Computed properties of ZrSiC2 (Pmm2)

This crystal was modelled from GeSiC2 (Pmm2; itself made from C by substitution) by replacing Ge by Sn, then replacing Sn by Pb, then replacing Pb by Ta, then replacing Ta by Zr.

How was it computed?
We optimised the atoms and lattice with plane-wave r2SCAN in VASP, keeping the symmetry. For comparison we relaxed it with PBEsol (VASP), the machine-learned potential MACE-MPA-0 and MS2 (VASP).

Computing times, on virtual CPUs of a shared Intel Xeon server
Method | k-points | One run
r2SCAN (VASP) | 14×15×7 | not given
r2SCAN (GPAW) | 14×15×7 | 1.7 min on 6 CPUs
PBEsol (VASP) | 14×15×7 | not given
MS2 (VASP) | 14×15×7 | not given
MACE-MPA-0 | n/a | under 1 s on 1 CPU
One run is the wall time to compute the 4-atom cell from scratch, at fixed geometry with those k-points, plus any analysis of its bands, orbitals and charges, which differs between methods.

A machine-learned potential finds that this structure, once disturbed, distorts and gains at least 332 meV per atom. The formation energy's elemental references include diamond-cubic C. The Fermi velocity is from interpolated bands, which at times puts it 10 to 20% too low. The density of states is a broadened average over interpolated bands, and can be 20% or more from the value at the Fermi level itself.

Where are the atoms?
The crystal is orthorhombic (Pmm2). Its primitive cell in extended XYZ format, in Å:
4
Lattice="3.1028 0 0 0 2.643 0 0 0 6.1547" pbc="T T T"
C 1.551 1.321 3.376
C 1.551 0 4.119
Si 0 1.321 2.062
Zr 0 0 5.829

What does the calculation predict?
Formation energy (eV/atom): r2SCAN gives 0.375, PBEsol gives 0.355, MACE-MPA-0 gives 0.359, MS2 gives 0.453
Volume per atom (Å³): r2SCAN gives 12.62, PBEsol gives 12.38, MACE-MPA-0 gives 12.03, MS2 gives 12.42
Density of states at E_F (states/eV per atom): r2SCAN gives 0.36, PBEsol gives 0.40, MS2 gives 0.40
Highest phonon at Γ (cm⁻¹): PBEsol gives 1104, MACE-MPA-0 gives 819
Mean Fermi velocity (10⁵ m/s): r2SCAN gives 6.2, PBEsol gives 5.8, MS2 gives 5.7

It has no band gap in r2SCAN.

What is known of its stability?
At 0 K, PBEsol finds it unstable against strain. In r2SCAN it is unstable against its elements.